Relaxed structures: GaAl3PAs3

In GaAl3PAs3, one Al atom in 18 (next to 4 As) was replaced by Cd, In or Pb. All runs used one cell of 48 atoms, in which the atoms and the lattice relaxed.

Cd substituting for Al (next to 4 As) in GaAl3PAs3 (Amm2), 1 in 18, relaxed in r2SCAN:
{"group": "C2", "cell": {"a": 17.85, "b": 11.27, "c": 11.272, "beta": 108.4}, "sites": [["Al", "2a", 0, 0.0834, 0], ["Al", "4c", 0.0009, 0.8366, 0.252], ["Al", "4c", 0.0013, 0.3345, 0.7541], ["Al", "4c", 0.165, 0.3361, 0.0797], ["Al", "4c", 0.1653, 0.0834, 0.8324], ["Al", "4c", 0.166, 0.8367, 0.5819], ["Al", "4c", 0.1662, 0.5821, 0.3316], ["Al", "4c", 0.1683, 0.8355, 0.0872], ["Al", "4c", 0.1693, 0.3337, 0.5859], ["As", "4c", 0.0829, 0.7089, 0.1667], ["As", "4c", 0.083, 0.2089, 0.666], ["As", "4c", 0.0834, 0.9587, 0.9183], ["As", "4c", 0.0837, 0.2075, 0.1658], ["As", "4c", 0.088, 0.7149, 0.6759], ["As", "4c", 0.088, 0.4498, 0.4121], ["As", "4c", 0.2484, 0.7066, 0.4993], ["As", "4c", 0.2487, 0.2091, 0.9972], ["As", "4c", 0.2499, 0.9593, 0.7519], ["Cd", "2b", 0, 0.5825, 0.5], ["Ga", "2a", 0, 0.5797, 0], ["Ga", "2b", 0, 0.0791, 0.5], ["Ga", "4c", 0.1669, 0.079, 0.3338], ["Ga", "4c", 0.1678, 0.5807, 0.8353], ["P", "4c", 0.0833, 0.459, 0.9164], ["P", "4c", 0.0833, 0.9581, 0.4169], ["P", "4c", 0.2498, 0.4584, 0.7498]]}

Cd substituting for Al (next to 4 As) in GaAl3PAs3 (Amm2), 1 in 18, relaxed in PBEsol (doubtful: it relaxed to a cell whose proportions differ from the given one's by over 8%):
{"group": "C2", "cell": {"a": 17.822, "b": 11.257, "c": 11.254, "beta": 108.39}, "sites": [["Al", "2a", 0, 0.0836, 0], ["Al", "4c", 0.001, 0.8367, 0.2524], ["Al", "4c", 0.0014, 0.3347, 0.7544], ["Al", "4c", 0.1649, 0.3362, 0.0795], ["Al", "4c", 0.1653, 0.0833, 0.8324], ["Al", "4c", 0.1659, 0.8367, 0.5816], ["Al", "4c", 0.1661, 0.582, 0.3317], ["Al", "4c", 0.1684, 0.8356, 0.0876], ["Al", "4c", 0.1695, 0.3338, 0.5861], ["As", "4c", 0.0828, 0.7088, 0.1666], ["As", "4c", 0.0829, 0.2089, 0.6657], ["As", "4c", 0.0834, 0.9585, 0.9183], ["As", "4c", 0.0839, 0.2075, 0.1662], ["As", "4c", 0.0875, 0.4503, 0.4127], ["As", "4c", 0.0876, 0.7141, 0.675], ["As", "4c", 0.2484, 0.7064, 0.4995], ["As", "4c", 0.2488, 0.2089, 0.9975], ["As", "4c", 0.2499, 0.9592, 0.7519], ["Cd", "2b", 0, 0.5825, 0.5], ["Ga", "2a", 0, 0.5795, 0], ["Ga", "2b", 0, 0.0789, 0.5], ["Ga", "4c", 0.1669, 0.0788, 0.3339], ["Ga", "4c", 0.1677, 0.5805, 0.8352], ["P", "4c", 0.0833, 0.4594, 0.9163], ["P", "4c", 0.0833, 0.9585, 0.4169], ["P", "4c", 0.2498, 0.4588, 0.7497]]}

In substituting for Al (next to 4 As) in GaAl3PAs3 (Amm2), 1 in 18, relaxed in r2SCAN:
{"group": "C2", "cell": {"a": 17.837, "b": 11.279, "c": 11.282, "beta": 108.42}, "sites": [["Al", "2a", 0, 0.0832, 0], ["Al", "4c", 0.0014, 0.8375, 0.2511], ["Al", "4c", 0.0016, 0.3334, 0.7551], ["Al", "4c", 0.1651, 0.3357, 0.08], ["Al", "4c", 0.1657, 0.0833, 0.8328], ["Al", "4c", 0.1664, 0.8374, 0.5811], ["Al", "4c", 0.1669, 0.583, 0.3313], ["Al", "4c", 0.1682, 0.8356, 0.0867], ["Al", "4c", 0.1696, 0.3332, 0.5871], ["As", "4c", 0.0831, 0.709, 0.1666], ["As", "4c", 0.0832, 0.2086, 0.6663], ["As", "4c", 0.0834, 0.9588, 0.9181], ["As", "4c", 0.0836, 0.2076, 0.1656], ["As", "4c", 0.0879, 0.4499, 0.4118], ["As", "4c", 0.088, 0.7154, 0.6762], ["As", "4c", 0.2487, 0.7071, 0.4994], ["As", "4c", 0.2489, 0.209, 0.9977], ["As", "4c", 0.25, 0.9591, 0.7517], ["Ga", "2a", 0, 0.5796, 0], ["Ga", "2b", 0, 0.0794, 0.5], ["Ga", "4c", 0.1668, 0.0793, 0.3334], ["Ga", "4c", 0.1682, 0.5795, 0.8364], ["In", "2b", 0, 0.5828, 0.5], ["P", "4c", 0.0833, 0.4585, 0.9167], ["P", "4c", 0.0833, 0.9583, 0.4167], ["P", "4c", 0.2499, 0.4583, 0.75]]}

In substituting for Al (next to 4 As) in GaAl3PAs3 (Amm2), 1 in 18, relaxed in PBEsol (doubtful: it relaxed to a cell whose proportions differ from the given one's by over 8%):
{"group": "C2", "cell": {"a": 17.814, "b": 11.266, "c": 11.268, "beta": 108.41}, "sites": [["Al", "2a", 0, 0.0832, 0], ["Al", "4c", 0.0015, 0.8376, 0.2515], ["Al", "4c", 0.0019, 0.3336, 0.7554], ["Al", "4c", 0.165, 0.3358, 0.0798], ["Al", "4c", 0.1656, 0.0833, 0.8328], ["Al", "4c", 0.1663, 0.8375, 0.5808], ["Al", "4c", 0.1668, 0.583, 0.3313], ["Al", "4c", 0.1683, 0.8356, 0.087], ["Al", "4c", 0.1698, 0.3333, 0.5875], ["As", "4c", 0.0829, 0.7089, 0.1664], ["As", "4c", 0.0831, 0.2085, 0.6661], ["As", "4c", 0.0834, 0.9585, 0.9181], ["As", "4c", 0.0837, 0.2076, 0.1659], ["As", "4c", 0.0878, 0.4497, 0.412], ["As", "4c", 0.0881, 0.7151, 0.6761], ["As", "4c", 0.2488, 0.7069, 0.4996], ["As", "4c", 0.249, 0.2089, 0.9978], ["As", "4c", 0.25, 0.9589, 0.7517], ["Ga", "2a", 0, 0.5795, 0], ["Ga", "2b", 0, 0.0792, 0.5], ["Ga", "4c", 0.1668, 0.0791, 0.3334], ["Ga", "4c", 0.1682, 0.5793, 0.8364], ["In", "2b", 0, 0.5828, 0.5], ["P", "4c", 0.0833, 0.459, 0.9167], ["P", "4c", 0.0833, 0.9587, 0.4167], ["P", "4c", 0.25, 0.4587, 0.75]]}

Pb substituting for Al (next to 4 As) in GaAl3PAs3 (Amm2), 1 in 18, relaxed in r2SCAN:
{"group": "C2", "cell": {"a": 17.902, "b": 11.308, "c": 11.321, "beta": 108.54}, "sites": [["Al", "2b", 0, 0.9162, 0.5], ["Al", "4c", 0.0019, 0.6727, 0.7499], ["Al", "4c", 0.0023, 0.1646, 0.2576], ["Al", "4c", 0.165, 0.9167, 0.3327], ["Al", "4c", 0.1651, 0.1691, 0.5799], ["Al", "4c", 0.1671, 0.6725, 0.081], ["Al", "4c", 0.1672, 0.4167, 0.8294], ["Al", "4c", 0.1684, 0.6689, 0.5869], ["Al", "4c", 0.171, 0.1646, 0.0882], ["As", "4c", 0.0829, 0.5429, 0.6664], ["As", "4c", 0.0831, 0.0422, 0.1661], ["As", "4c", 0.0835, 0.7926, 0.4189], ["As", "4c", 0.0838, 0.0404, 0.6649], ["As", "4c", 0.0917, 0.5553, 0.1842], ["As", "4c", 0.0923, 0.2756, 0.9066], ["As", "4c", 0.2477, 0.5395, 0.9992], ["As", "4c", 0.2482, 0.0428, 0.4964], ["As", "4c", 0.2498, 0.7934, 0.2528], ["Ga", "2a", 0, 0.9128, 0], ["Ga", "2b", 0, 0.413, 0.5], ["Ga", "4c", 0.1669, 0.9126, 0.8334], ["Ga", "4c", 0.1692, 0.4123, 0.3386], ["P", "4c", 0.0833, 0.2921, 0.4169], ["P", "4c", 0.0834, 0.7923, 0.9167], ["P", "4c", 0.2499, 0.2918, 0.2499], ["Pb", "2a", 0, 0.4146, 0]]}

Pb substituting for Al (next to 4 As) in GaAl3PAs3 (Amm2), 1 in 18, relaxed in PBEsol (doubtful: it relaxed to a cell whose proportions differ from the given one's by over 8%):
{"group": "C2", "cell": {"a": 17.859, "b": 11.306, "c": 11.298, "beta": 108.44}, "sites": [["Al", "2a", 0, 0.0833, 0], ["Al", "4c", 0.0027, 0.8394, 0.2509], ["Al", "4c", 0.0032, 0.3319, 0.7584], ["Al", "4c", 0.1648, 0.3357, 0.0795], ["Al", "4c", 0.1652, 0.0835, 0.8327], ["Al", "4c", 0.1669, 0.8394, 0.5793], ["Al", "4c", 0.1675, 0.5845, 0.3298], ["Al", "4c", 0.1685, 0.8355, 0.0872], ["Al", "4c", 0.1713, 0.3319, 0.59], ["As", "4c", 0.0828, 0.7093, 0.1661], ["As", "4c", 0.0831, 0.2087, 0.6661], ["As", "4c", 0.0835, 0.9586, 0.9184], ["As", "4c", 0.0837, 0.2076, 0.1654], ["As", "4c", 0.0913, 0.4439, 0.408], ["As", "4c", 0.0915, 0.7205, 0.6831], ["As", "4c", 0.2486, 0.2093, 0.9971], ["As", "4c", 0.2486, 0.7066, 0.4997], ["As", "4c", 0.2498, 0.959, 0.7523], ["Ga", "2a", 0, 0.5791, 0], ["Ga", "2b", 0, 0.0791, 0.5], ["Ga", "4c", 0.1665, 0.0789, 0.3331], ["Ga", "4c", 0.1695, 0.5774, 0.8388], ["P", "4c", 0.0833, 0.9591, 0.4167], ["P", "4c", 0.0834, 0.4587, 0.9173], ["P", "4c", 0.2497, 0.9584, 0.2497], ["Pb", "2b", 0, 0.5827, 0.5]]}
